Relaxed structures: WMoTe4

In WMoTe4, one W atom in 4 was replaced by Nb or Bi. All runs used one cell of 24 atoms, in which the atoms and the lattice relaxed.

Bi substituting for W in WMoTe4 (P-6m2), 1 in 4, relaxed in rev-vdW-DF2 (VASP):
{"group": "Amm2", "cell": {"a": 14.682, "b": 7.109, "c": 12.385}, "sites": [["Bi", "2a", 0, 0, 0.9705], ["Mo", "2b", 0.5, 0, 0.3357], ["Mo", "2b", 0.5, 0, 0.8335], ["Mo", "4e", 0.5, 0.2492, 0.5836], ["Te", "4c", 0.1069, 0, 0.3433], ["Te", "4c", 0.1611, 0, 0.8067], ["Te", "4c", 0.3757, 0, 0.501], ["Te", "4c", 0.3772, 0, 0.0003], ["Te", "8f", 0.1352, 0.2445, 0.5971], ["Te", "8f", 0.3777, 0.2478, 0.2505], ["W", "2a", 0, 0, 0.5356], ["W", "4d", 0, 0.1908, 0.7512]]}
